Relaxed structures: Ga4NP2As

In Ga4NP2As, one N atom in 4 was replaced by C or Si. All runs used one cell of 32 atoms, in which the atoms and the lattice relaxed.

Ga4NP2As (Cm), relaxed in r2SCAN+D4:
{"group": "Cm", "cell": {"a": 12.259, "b": 3.718, "c": 6.438, "beta": 100.5}, "sites": [["As", "2a", 0.0639, 0, 0.6881], ["Ga", "2a", 0.0028, 0.5, 0.4565], ["Ga", "2a", 0.0102, 0, 0.0421], ["Ga", "2a", 0.2241, 0.5, 0.2444], ["Ga", "2a", 0.2634, 0, 0.7523], ["N", "2a", 0.0611, 0.5, 0.1883], ["P", "2a", 0.3076, 0, 0.4215], ["P", "2a", 0.3169, 0.5, 0.9567]]}

C substituting for N in Ga4NP2As (Cm), 1 in 4, relaxed in r2SCAN:
32
Lattice="5.0596 -1.8361 6.4439 6.1871 5.5099 -0.0023 -1.1199 7.3385 6.4389" pbc="T T T"
Ga 2.657 1.829 1.622
As 5.035 5.499 1.965
Ga 5.555 3.673 3.533
Ga 5.537 7.33 3.529
P 1.696 1.826 3.717
P 7.922 3.676 3.699
P 1.701 5.508 3.708
Ga 2.562 3.671 4.87
Ga 8.756 5.513 4.883
Ga 2.571 7.333 4.874
N 4.516 -0.009 5.227
C 4.507 3.669 5.223
N 4.511 7.345 5.221
Ga 5.001 5.453 6.144
Ga 4.991 1.893 6.153
Ga 4.983 9.16 6.159
P 7.279 1.816 6.73
P 7.289 5.522 6.725
P 1.095 7.337 6.711
P 7.264 9.177 6.703
Ga 7.708 3.67 8.045
Ga 1.552 5.499 8.038
Ga 7.735 7.355 8.05
As 3.928 1.827 8.449
As 3.933 5.524 8.429
As 3.921 9.169 8.417
Ga 4.413 3.682 9.97
Ga 4.431 7.345 9.983
P 6.792 7.344 10.159
Ga 7.625 9.186 11.328
N 9.572 9.181 11.666
Ga 3.863 5.519 12.601

C substituting for N in Ga4NP2As (Cm), 1 in 4, relaxed in PBEsol:
32
Lattice="5.051 -1.8285 6.4351 6.1782 5.4889 -0.0031 -1.118 7.3093 6.4305" pbc="T T T"
Ga 2.649 1.821 1.623
As 5.026 5.472 1.96
Ga 5.547 3.659 3.536
Ga 5.525 7.299 3.525
P 1.688 1.819 3.715
P 7.908 3.664 3.694
P 1.693 5.486 3.705
Ga 2.563 3.657 4.862
Ga 8.748 5.493 4.877
Ga 2.571 7.303 4.867
N 4.511 -0.003 5.227
C 4.501 3.655 5.221
N 4.507 7.312 5.221
Ga 4.982 1.879 6.136
Ga 4.993 5.437 6.128
Ga 4.977 9.126 6.146
P 7.265 1.807 6.714
P 7.277 5.502 6.709
P 1.094 7.308 6.696
P 7.255 9.14 6.685
Ga 7.687 3.656 8.034
Ga 1.548 5.476 8.028
Ga 7.722 7.328 8.04
As 3.927 1.821 8.434
As 3.931 5.505 8.414
As 3.918 9.136 8.404
Ga 4.403 3.669 9.962
Ga 4.424 7.318 9.974
P 6.779 7.316 10.147
Ga 7.618 9.151 11.315
N 9.56 9.145 11.656
Ga 3.858 5.496 12.582

C substituting for N in Ga4NP2As (Cm), 1 in 4, relaxed in r2SCAN+D4:
32
Lattice="5.0413 -1.8276 6.42 6.1652 5.4846 -0.0026 -1.1158 7.3043 6.4149" pbc="T T T"
Ga 2.647 1.82 1.617
As 5.017 5.473 1.955
Ga 5.536 3.657 3.52
Ga 5.517 7.295 3.515
P 1.688 1.817 3.703
P 7.893 3.66 3.684
P 1.693 5.483 3.693
Ga 2.553 3.654 4.852
Ga 8.726 5.488 4.866
Ga 2.562 7.298 4.857
N 4.501 -0.008 5.211
C 4.492 3.652 5.205
N 4.496 7.31 5.205
Ga 4.972 1.879 6.129
Ga 4.982 5.432 6.121
Ga 4.965 9.119 6.136
P 7.251 1.807 6.704
P 7.262 5.497 6.698
P 1.09 7.303 6.684
P 7.237 9.134 6.676
Ga 7.678 3.653 8.015
Ga 1.548 5.473 8.008
Ga 7.708 7.322 8.02
As 3.916 1.817 8.416
As 3.921 5.5 8.396
As 3.909 9.127 8.384
Ga 4.397 3.665 9.932
Ga 4.417 7.311 9.946
P 6.768 7.31 10.121
Ga 7.598 9.144 11.288
N 9.539 9.138 11.624
Ga 3.849 5.492 12.554

Si substituting for N in Ga4NP2As (Cm), 1 in 4, relaxed in r2SCAN:
32
Lattice="5.1121 -1.8793 6.4708 6.2442 5.6359 0.0025 -1.1235 7.5044 6.4572" pbc="T T T"
Ga 2.712 1.845 1.651
As 5.054 5.648 1.928
Ga 5.773 3.765 3.269
Ga 5.541 7.468 3.522
P 1.654 1.801 3.718
P 8.095 3.76 3.698
P 1.677 5.692 3.705
Ga 2.287 3.746 4.814
Ga 8.846 5.634 4.914
Ga 2.584 7.514 4.899
N 4.572 -0.094 5.263
Si 4.555 3.75 5.289
N 4.548 7.596 5.253
Ga 4.991 9.416 6.175
Ga 5.093 1.614 6.292
Ga 5.115 5.899 6.263
P 1.099 7.51 6.745
P 7.394 1.811 6.802
P 7.412 5.684 6.798
P 7.264 9.39 6.788
Ga 1.627 5.639 8.013
Ga 7.753 3.739 8.06
Ga 7.873 7.54 8.097
As 3.993 5.693 8.494
As 3.983 9.326 8.452
As 4.006 1.853 8.552
Ga 4.443 3.794 9.97
Ga 4.5 7.504 10.028
P 6.885 7.512 10.208
Ga 7.701 9.381 11.364
N 9.666 9.391 11.698
Ga 3.9 5.596 12.632

Si substituting for N in Ga4NP2As (Cm), 1 in 4, relaxed in PBEsol:
32
Lattice="5.1035 -1.8734 6.4635 6.2307 5.6179 0.0048 -1.1188 7.4805 6.4476" pbc="T T T"
Ga 2.705 1.836 1.655
As 5.035 5.631 1.923
Ga 5.759 3.755 3.271
Ga 5.526 7.441 3.522
P 1.645 1.789 3.716
P 8.078 3.749 3.695
P 1.672 5.678 3.704
Ga 2.285 3.733 4.804
Ga 8.835 5.615 4.91
Ga 2.586 7.49 4.896
N 4.566 -0.098 5.261
Si 4.549 3.739 5.295
N 4.541 7.577 5.251
Ga 4.981 9.391 6.163
Ga 5.087 1.597 6.282
Ga 5.112 5.892 6.252
P 1.096 7.489 6.73
P 7.381 1.802 6.791
P 7.401 5.668 6.786
P 7.25 9.358 6.778
Ga 7.724 3.727 8.05
Ga 1.624 5.622 7.998
Ga 7.862 7.517 8.089
As 3.981 9.291 8.441
As 4.011 1.849 8.538
As 3.992 5.677 8.476
Ga 4.436 3.786 9.962
Ga 4.498 7.477 10.022
P 6.875 7.486 10.197
Ga 7.69 9.352 11.35
N 9.65 9.362 11.689
Ga 3.893 5.573 12.611

Si substituting for N in Ga4NP2As (Cm), 1 in 4, relaxed in r2SCAN+D4:
32
Lattice="5.0928 -1.8714 6.4461 6.2199 5.6119 0.0028 -1.1187 7.4724 6.4319" pbc="T T T"
Ga 2.702 1.836 1.646
As 5.033 5.624 1.919
Ga 5.75 3.75 3.258
Ga 5.519 7.434 3.508
P 1.646 1.791 3.704
P 8.063 3.744 3.684
P 1.67 5.669 3.691
Ga 2.279 3.73 4.795
Ga 8.813 5.61 4.896
Ga 2.575 7.481 4.881
N 4.555 -0.095 5.245
N 4.531 7.566 5.234
Si 4.539 3.734 5.273
Ga 4.97 9.378 6.15
Ga 5.096 5.876 6.239
Ga 5.073 1.604 6.269
P 1.094 7.478 6.717
P 7.365 1.803 6.775
P 7.383 5.66 6.771
P 7.235 9.35 6.761
Ga 7.721 3.723 8.029
Ga 1.622 5.615 7.981
Ga 7.844 7.509 8.065
As 3.969 9.285 8.418
As 3.993 1.845 8.518
As 3.98 5.669 8.459
Ga 4.427 3.778 9.932
Ga 4.485 7.473 9.99
P 6.859 7.479 10.168
Ga 7.671 9.341 11.321
N 9.63 9.35 11.655
Ga 3.885 5.57 12.582
